Relaxed structures: Mg2RhAl3

In Mg2RhAl3, every Rh atom was replaced by Ir or Au. Each began in the structure of Mg2RhAl3, and the atoms and the lattice relaxed within its symmetry.

Mg2RhAl3 (R-3m), relaxed in vdW-DF3-opt2 (Quantum ESPRESSO):
{"group": "R-3m", "cell": {"a": 5.29, "c": 12.435}, "sites": [["Al", "9d", 0, 0.5, 0.5], ["Mg", "6c", 0, 0, 0.3721], ["Rh", "3a", 0, 0, 0]]}

Mg2RhAl3 (R-3m), relaxed in LAK (VASP):
{"group": "R-3m", "cell": {"a": 5.279, "c": 12.524}, "sites": [["Al", "9d", 0, 0.5, 0.5], ["Mg", "6c", 0, 0, 0.372], ["Rh", "3a", 0, 0, 0]]}

Mg2RhAl3 (R-3m), relaxed in vdW-DF-cx (SIESTA):
{"group": "R-3m", "cell": {"a": 5.313, "c": 12.512}, "sites": [["Al", "9d", 0, 0.5, 0.5], ["Mg", "6c", 0, 0, 0.3723], ["Rh", "3a", 0, 0, 0]]}

Mg2IrAl3 (R-3m), relaxed in vdW-DF3-opt2 (Quantum ESPRESSO):
{"group": "R-3m", "cell": {"a": 5.272, "c": 12.495}, "sites": [["Al", "9d", 0, 0.5, 0.5], ["Ir", "3a", 0, 0, 0], ["Mg", "6c", 0, 0, 0.371]]}

Mg2IrAl3 (R-3m), relaxed in LAK (VASP):
{"group": "R-3m", "cell": {"a": 5.251, "c": 12.521}, "sites": [["Al", "9d", 0, 0.5, 0.5], ["Ir", "3a", 0, 0, 0], ["Mg", "6c", 0, 0, 0.3708]]}

Mg2IrAl3 (R-3m), relaxed in vdW-DF-cx (SIESTA):
{"group": "R-3m", "cell": {"a": 5.29, "c": 12.568}, "sites": [["Al", "9d", 0, 0.5, 0.5], ["Ir", "3a", 0, 0, 0], ["Mg", "6c", 0, 0, 0.371]]}

Mg2AuAl3 (R-3m), relaxed in PBEsol (our DFT code):
{"group": "R-3m", "cell": {"a": 5.343, "c": 13.059}, "sites": [["Al", "9d", 0, 0.5, 0.5], ["Au", "3a", 0, 0, 0], ["Mg", "6c", 0, 0, 0.3752]]}

Mg2AuAl3 (R-3m), relaxed in vdW-DF-cx (SIESTA):
{"group": "R-3m", "cell": {"a": 5.36, "c": 13.291}, "sites": [["Al", "9d", 0, 0.5, 0.5], ["Au", "3a", 0, 0, 0], ["Mg", "6c", 0, 0, 0.3748]]}
